Relaxed structures: CeRu2P2

In CeRu2P2, every P atom was replaced by As or Sb. Each began in the structure of CeRu2P2, and the atoms and the lattice relaxed within its symmetry.

CeRu2P2 (I4/mmm), relaxed in PBEsol (GPAW):
{"group": "I4/mmm", "cell": {"a": 4.025, "c": 9.651}, "sites": [["Ce", "2a", 0, 0, 0], ["P", "4e", 0, 0, 0.3758], ["Ru", "4d", 0, 0.5, 0.25]]}

CeRu2P2 (I4/mmm), relaxed in LDA (VASP):
{"group": "I4/mmm", "cell": {"a": 4.011, "c": 9.597}, "sites": [["Ce", "2a", 0, 0, 0], ["P", "4e", 0, 0, 0.3756], ["Ru", "4d", 0, 0.5, 0.25]]}

CeRu2P2 (I4/mmm), relaxed in OFR2 (VASP):
{"group": "I4/mmm", "cell": {"a": 4.04, "c": 9.699}, "sites": [["Ce", "2a", 0, 0, 0], ["P", "4e", 0, 0, 0.3736], ["Ru", "4d", 0, 0.5, 0.25]]}

CeRu2As2 (I4/mmm), spin-polarized, relaxed in LDA (VASP):
{"group": "I4/mmm", "cell": {"a": 4.124, "c": 10.118}, "sites": [["As", "4e", 0, 0, 0.373], ["Ce", "2a", 0, 0, 0], ["Ru", "4d", 0, 0.5, 0.25]]}

CeRu2As2 (I4/mmm), spin-polarized, relaxed in OFR2 (VASP):
{"group": "I4/mmm", "cell": {"a": 4.168, "c": 10.218}, "sites": [["As", "4e", 0, 0, 0.3713], ["Ce", "2a", 0, 0, 0], ["Ru", "4d", 0, 0.5, 0.25]]}

CeRu2Sb2 (I4/mmm), spin-polarized, relaxed in LDA (VASP):
{"group": "I4/mmm", "cell": {"a": 4.341, "c": 10.903}, "sites": [["Ce", "2a", 0, 0, 0], ["Ru", "4d", 0, 0.5, 0.25], ["Sb", "4e", 0, 0, 0.3707]]}

CeRu2Sb2 (I4/mmm), spin-polarized, relaxed in r2SCAN (VASP):
{"group": "I4/mmm", "cell": {"a": 4.426, "c": 11.015}, "sites": [["Ce", "2a", 0, 0, 0], ["Ru", "4d", 0, 0.5, 0.25], ["Sb", "4e", 0, 0, 0.3683]]}

CeRu2As2 (I4/mmm), held on the lattice of CeRu2P2, relaxed in PBEsol (GPAW):
{"group": "I4/mmm", "cell": {"a": 4.025, "c": 9.65}, "sites": [["As", "4e", 0, 0, 0.3775], ["Ce", "2a", 0, 0, 0], ["Ru", "4d", 0, 0.5, 0.25]]}

CeRu2As2 (I4/mmm), held on the lattice of CeRu2P2, relaxed in LDA (VASP):
{"group": "I4/mmm", "cell": {"a": 4.011, "c": 9.597}, "sites": [["As", "4e", 0, 0, 0.3774], ["Ce", "2a", 0, 0, 0], ["Ru", "4d", 0, 0.5, 0.25]]}

CeRu2As2 (I4/mmm), held on the lattice of CeRu2P2, relaxed in r2SCAN (VASP):
{"group": "I4/mmm", "cell": {"a": 4.055, "c": 9.738}, "sites": [["As", "4e", 0, 0, 0.3763], ["Ce", "2a", 0, 0, 0], ["Ru", "4d", 0, 0.5, 0.25]]}

CeRu2As2 (I4/mmm), held on the lattice of CeRu2P2, relaxed in OFR2 (VASP):
{"group": "I4/mmm", "cell": {"a": 4.04, "c": 9.699}, "sites": [["As", "4e", 0, 0, 0.3768], ["Ce", "2a", 0, 0, 0], ["Ru", "4d", 0, 0.5, 0.25]]}
